Eu4PdGe12 (I4/mmm)

The starting structure is that of Tb4PtGa12 (Im-3m), with Tb replaced by Eu, Ga replaced by Ge, and Pt replaced by Pd.

Method
VASP relaxed the atoms and the lattice in PBE+U, with PBE PAW potentials (Ge_d, Pd, Eu), a 520 eV cutoff, Gaussian smearing of 0.1 eV, U = 6 eV on Eu f and 4×4×4 k-points along the computed cell's own vectors. The spins are collinear and spin–orbit coupling is left out, so no moment has an orbital part. An atom's moment is the part within a sphere round it, so the atoms' moments needn't add up to the cell's. In a test, a search of spin orders like the one below ended with antiparallel spins for three in four known antiferromagnets, and with parallel ones for seven in eight ferromagnets.

Computing times, on virtual CPUs of a shared server
Method | k-points | Work | Runs | Total CPU time
PBE+U (VASP) | 4×4×4 | 1 cell of 17 atoms, relaxed | 12 | 37 h
A total includes any relaxation, mostly from another method's geometry, and further runs for band edges, spin states, other properties or references, whose cells and meshes can differ.

The PBE+U formation energy is against the pure elements, each relaxed by the same method, and has no fitted corrections. In a test on known compounds, such values lay typically 0.05 eV per atom from measured enthalpies, and over 0.18 in one case of ten. It doesn't show whether the crystal is stable against other compounds.

Results
Property | Method and value
Net spin moment of the 17-atom cell | PBE+U gives 0.00 μB
Formation energy | PBE+U gives −0.341 eV/atom
Volume | PBE+U gives 21.22 Å³ per atom

In PBE+U the state given has antiparallel spins that cancel, and no gap or one of under 0.1 eV. Its spins started with sizes of 7 μB on Eu. The crystal was first relaxed from a start with parallel spins, and two other patterns of signs were then tried at that geometry. The lower lay 3 meV per atom of Eu below the first state, so it was relaxed in its turn and is the one given. The first had parallel spins, with a net moment of 28.16 μB for this cell. So small a difference leaves the true order open. The relaxation kept the symmetry of the atoms and their starting spins. Any distortions of under 0.02 Å were then averaged out. The crystal started in the space group Im-3m and ended in I4/mmm. That change may belong to this one state at 0 K, and need not be seen in a sample.

Structure
The crystal is tetragonal (I4/mmm). Its 17-atom cell in fractional coordinates:
a, b, c = 7.768, 7.768, 7.768 Å; α, β, γ = 109.04°, 110.34°, 109.04°
Ge 0.3058 0 0.3058
Ge 0 0.6926 0.6926
Ge 0.2519 0.7519 0.5
Ge 0.75 0.5 0.25
Ge 0.5 0.2481 0.7481
Ge 0.7481 0.2481 0.5
Ge 0.6926 0.6926 0
Ge 0.6942 0 0.6942
Ge 0.25 0.5 0.75
Ge 0.5 0.7519 0.2519
Ge 0.3074 0.3074 0
Ge 0 0.3074 0.3074
Pd 0 0 0
Eu 0.5 0 0
Eu 0 0 0.5
Eu 0.5 0.5 0.5
Eu 0 0.5 0

Spin moments in μB, in the same order of atoms:
PBE+U: 0.00 0.00 0.00 0.00 0.00 0.00 0.00 0.00 0.00 0.00 0.00 0.00 0.00 6.70 6.70 −6.70 −6.70